Relaxed structures: CaHgF4

Films of CaHgF4 were cut with (010) or (100) faces. Each has the bulk's composition, and bare surfaces. Indices refer to the conventional cell of the ordered crystal (Cmmm). On the tetragonal axes of the simpler crystal in which Ca and Hg aren't told apart, (010) is of the type {110} and (100) is of the type {110}. The in-plane lattice was held at the bulk's, and all atoms relaxed.

The (010) surface of CaHgF4 (Cmmm), 11.1 Å film, relaxed in PBEsol (GPAW):
18
Lattice="7.296 0 0 0 3.6195 0 0 0 23.3057" pbc="T T F"
F 0 0 6.591
F 2.356 1.81 7.801
F 4.94 1.81 7.801
Hg 0 1.81 7.866
Ca 3.648 0 7.993
F 0 0 9.416
F 3.648 0 10.181
Ca 0 0 11.653
F 1.391 1.81 11.653
Hg 3.648 1.81 11.653
F 5.905 1.81 11.653
F 3.648 0 13.124
F 0 0 13.89
Ca 3.648 0 15.312
Hg 0 1.81 15.44
F 2.356 1.81 15.505
F 4.94 1.81 15.505
F 0 0 16.714

The (100) surface of CaHgF4 (Cmmm), 10.9 Å film, relaxed in PBEsol (GPAW):
18
Lattice="7.3957 0 0 0 3.6195 0 0 0 23.027" pbc="T T F"
F 3.698 1.81 6.57
F 1.358 0 7.686
Ca 3.698 0 7.749
F 6.037 0 7.686
Hg 0 1.81 7.855
F 3.698 1.81 9.252
F 0 1.81 10.137
Ca 0 0 11.514
F 2.215 0 11.514
F 5.181 0 11.514
Hg 3.698 1.81 11.514
F 0 1.81 12.89
F 3.698 1.81 13.775
Hg 0 1.81 15.172
F 1.358 0 15.341
Ca 3.698 0 15.278
F 6.037 0 15.341
F 3.698 1.81 16.457
